Computed properties of ZrTa2Nb2N5 (R-3m)

The starting structure is that of NbN (Fm-3m), with 1/5 of the Nb replaced by Zr and 2/5 of the Nb replaced by Ta in one ordered arrangement.

PBEsol: plane-wave DFT (VASP), gave the structure
PET-OMat-S: machine-learned potential, relaxed for itself

Computing times, on virtual CPUs of a shared server
Method | k-points | One run
PBEsol (VASP) | 12×12×12 | 2.7 min on 12 CPUs
r2SCAN (VASP) | 12×12×12 | 12 min on 8 CPUs
PET-OMat-S | n/a | under 1 s on 1 CPU
One run is the wall time to compute the 10-atom cell from scratch, at fixed geometry with those k-points, plus any analysis of its bands, orbitals and charges, which differs between methods.

A machine-learned potential finds that this structure, once disturbed, distorts and gains at least 52 meV per atom. The density of states is a broadened average over interpolated bands, and can be 20% or more from the value at the Fermi level itself.

data_ZrTa2Nb2N5
_symmetry_space_group_name_H-M 'R-3m'
_symmetry_Int_Tables_number 166
_cell_length_a 3.124
_cell_length_b 3.124
_cell_length_c 38.092
_cell_angle_alpha 90
_cell_angle_beta 90
_cell_angle_gamma 120
loop_
_atom_site_label
_atom_site_fract_x
_atom_site_fract_y
_atom_site_fract_z
N1 0 0 0.2971
N2 0 0 0.1006
N3 0 0 0.5
Zr1 0 0 0
Nb1 0 0 0.1993
Ta1 0 0 0.4016

At 0 K, PET-OMat-S finds it unstable, with imaginary vibration in a supercell of 40 atoms (down to 257i cm⁻¹).

Property | PBEsol | PET-OMat-S
Formation energy (eV/atom) | −1.320 | −1.104
Volume per atom (Å³) | 10.73 | 11.16
Bulk modulus (GPa) | n/a | 282
Density of states at E_F (states/eV per atom) | 0.41 | n/a

It has no band gap in PBEsol, and the states at the Fermi level are mainly Nb d and Ta d.